Relaxed structures: Ta4SnC2P

Films of Ta4SnC2P with (11-20) faces were cut to different thicknesses. Each has the bulk's composition, and bare surfaces. Indices refer to the conventional cell of the ordered crystal (P-6m2). The in-plane lattice was held at the bulk's, and all atoms relaxed.

Ta4SnC2P (P-6m2), relaxed in PBEsol:
{"group": "P-6m2", "cell": {"a": 3.239, "c": 12.616}, "sites": [["C", "2h", "1/3", "2/3", 0.2692], ["P", "1b", 0, 0, 0.5], ["Sn", "1e", "2/3", "1/3", 0], ["Ta", "2g", 0, 0, 0.1823], ["Ta", "2i", "2/3", "1/3", 0.3636]]}

The (11-20) surface of Ta4SnC2P (P-6m2), 4.9 Å film, relaxed in r2SCAN:
24
Lattice="12.6029 0 0 0 5.665 0 0 0 16.2395" pbc="T T F"
P 6.301 1.152 6.17
Sn 0 2.515 6.555
Ta 4.573 2.93 6.609
Ta 8.03 2.93 6.609
C 3.497 4.74 6.56
C 9.106 4.74 6.56
Ta 2.433 0.811 6.743
Ta 10.17 0.811 6.743
Ta 4.816 0.105 8.12
Ta 7.787 0.105 8.12
C 3.543 1.962 8.12
C 9.06 1.962 8.12
P 6.301 3.74 8.12
Ta 2.272 3.825 8.12
Ta 10.331 3.825 8.12
Sn 0 5.53 8.12
Ta 2.433 0.811 9.497
Ta 10.17 0.811 9.497
Ta 4.573 2.93 9.63
Ta 8.03 2.93 9.63
Sn 0 2.515 9.685
C 3.497 4.74 9.68
C 9.106 4.74 9.68
P 6.301 1.152 10.07

The (11-20) surface of Ta4SnC2P (P-6m2), 4.9 Å film, relaxed in PBEsol:
24
Lattice="12.6163 0 0 0 5.6109 0 0 0 16.2395" pbc="T T F"
P 6.308 1.123 6.22
Sn 0 2.526 6.565
Ta 4.583 2.901 6.621
Ta 8.033 2.901 6.621
C 3.497 4.7 6.569
C 9.119 4.7 6.569
Ta 2.412 0.81 6.753
Ta 10.204 0.81 6.753
Ta 4.811 0.096 8.12
Ta 7.805 0.096 8.12
C 3.541 1.93 8.12
C 9.075 1.93 8.12
P 6.308 3.696 8.12
Ta 2.281 3.776 8.12
Ta 10.336 3.776 8.12
Sn 0 5.474 8.12
Ta 2.412 0.81 9.487
Ta 10.204 0.81 9.487
Ta 4.583 2.901 9.619
Ta 8.033 2.901 9.619
Sn 0 2.526 9.675
C 3.497 4.7 9.67
C 9.119 4.7 9.67
P 6.308 1.123 10.02

The (11-20) surface of Ta4SnC2P (P-6m2), 6.5 Å film, relaxed in r2SCAN:
32
Lattice="12.6029 0 0 0 5.665 0 0 0 17.8592" pbc="T T F"
P 6.301 1.142 6.22
Sn 0 2.537 6.234
Ta 2.391 0.876 6.63
Ta 10.212 0.876 6.63
C 3.397 4.716 6.572
C 9.206 4.716 6.572
Ta 4.499 2.873 6.68
Ta 8.103 2.873 6.68
Sn 0 5.664 7.917
Ta 4.659 0.043 8.116
Ta 7.944 0.043 8.116
Ta 2.214 3.793 8.111
P 6.301 3.794 8.089
Ta 10.389 3.793 8.111
C 3.371 1.903 8.199
C 9.232 1.903 8.199
Ta 2.214 0.96 9.748
Ta 10.389 0.96 9.748
Ta 4.659 2.876 9.743
Ta 7.944 2.876 9.743
C 3.371 4.736 9.66
C 9.232 4.736 9.66
P 6.301 0.961 9.77
Sn 0 2.831 9.943
Ta 4.499 0.04 11.179
Ta 8.103 0.04 11.179
Ta 2.391 3.708 11.229
Ta 10.212 3.708 11.229
C 3.397 1.883 11.287
C 9.206 1.883 11.287
P 6.301 3.975 11.639
Sn 0 5.369 11.625

The (11-20) surface of Ta4SnC2P (P-6m2), 6.5 Å film, relaxed in PBEsol:
32
Lattice="12.6163 0 0 0 5.6109 0 0 0 17.8592" pbc="T T F"
P 6.308 1.121 6.275
Sn 0 2.566 6.325
C 3.402 4.674 6.578
C 9.214 4.674 6.578
Ta 2.369 0.866 6.664
Ta 10.247 0.866 6.664
Ta 4.512 2.847 6.687
Ta 8.104 2.847 6.687
Sn 0 5.583 7.942
Ta 4.663 0.04 8.115
Ta 7.953 0.04 8.115
P 6.308 3.749 8.094
Ta 2.232 3.752 8.122
Ta 10.384 3.752 8.122
C 3.393 1.886 8.198
C 9.223 1.886 8.198
Ta 2.232 0.947 9.737
Ta 10.384 0.947 9.737
Ta 4.663 2.846 9.744
Ta 7.953 2.846 9.744
C 3.393 4.691 9.661
C 9.223 4.691 9.661
P 6.308 0.943 9.765
Sn 0 2.777 9.917
Ta 4.512 0.042 11.172
Ta 8.104 0.042 11.172
Ta 2.369 3.671 11.195
Ta 10.247 3.671 11.195
C 3.402 1.868 11.281
C 9.214 1.868 11.281
Sn 0 5.371 11.535
P 6.308 3.927 11.584

The (11-20) surface of Ta4SnC2P (P-6m2), 8.1 Å film, relaxed in r2SCAN:
40
Lattice="12.6029 0 0 0 5.665 0 0 0 19.479" pbc="T T F"
P 6.301 1.118 6.224
Sn 0 2.535 6.257
Ta 2.396 0.86 6.613
Ta 10.207 0.86 6.613
C 3.386 4.706 6.559
C 9.217 4.706 6.559
Ta 4.503 2.865 6.657
Ta 8.1 2.865 6.657
Sn 0 5.64 7.937
Ta 4.651 0.037 8.099
Ta 7.951 0.037 8.099
P 6.301 3.803 8.051
C 3.403 1.924 8.171
C 9.2 1.924 8.171
Ta 2.225 3.797 8.151
Ta 10.377 3.797 8.151
Ta 2.336 0.962 9.739
P 6.301 0.992 9.739
Ta 10.267 0.962 9.739
Sn 0 2.733 9.739
Ta 4.617 2.883 9.739
Ta 7.986 2.883 9.739
C 3.401 4.747 9.739
C 9.202 4.747 9.739
C 3.403 1.924 11.308
C 9.2 1.924 11.308
Ta 2.225 3.797 11.327
Ta 10.377 3.797 11.327
Ta 4.651 0.037 11.38
Ta 7.951 0.037 11.38
P 6.301 3.803 11.428
Sn 0 5.64 11.541
Ta 4.503 2.865 12.822
Ta 8.1 2.865 12.822
Ta 2.396 0.86 12.866
Ta 10.207 0.86 12.866
C 3.386 4.706 12.92
C 9.217 4.706 12.92
Sn 0 2.535 13.222
P 6.301 1.118 13.255

The (11-20) surface of Ta4SnC2P (P-6m2), 8.1 Å film, relaxed in PBEsol:
40
Lattice="12.6163 0 0 0 5.6109 0 0 0 19.479" pbc="T T F"
P 6.308 1.101 6.297
Sn 0 2.573 6.342
C 3.388 4.672 6.578
C 9.228 4.672 6.578
Ta 2.371 0.855 6.654
Ta 10.246 0.855 6.654
Ta 4.509 2.843 6.672
Ta 8.108 2.843 6.672
Sn 0 5.564 7.961
Ta 4.661 0.032 8.106
Ta 7.956 0.032 8.106
P 6.308 3.752 8.061
C 3.416 1.895 8.178
C 9.201 1.895 8.178
Ta 2.24 3.757 8.166
Ta 10.376 3.757 8.166
Ta 2.334 0.944 9.739
Ta 10.282 0.944 9.739
P 6.308 0.972 9.739
Sn 0 2.705 9.739
Ta 4.621 2.846 9.739
Ta 7.995 2.846 9.739
C 3.419 4.704 9.739
C 9.197 4.704 9.739
C 3.416 1.895 11.301
C 9.201 1.895 11.301
Ta 2.24 3.757 11.313
Ta 10.376 3.757 11.313
Ta 4.661 0.032 11.373
Ta 7.956 0.032 11.373
P 6.308 3.752 11.418
Sn 0 5.564 11.518
Ta 2.371 0.855 12.825
Ta 10.246 0.855 12.825
Ta 4.509 2.843 12.807
Ta 8.108 2.843 12.807
C 3.388 4.672 12.901
C 9.228 4.672 12.901
Sn 0 2.573 13.137
P 6.308 1.101 13.182
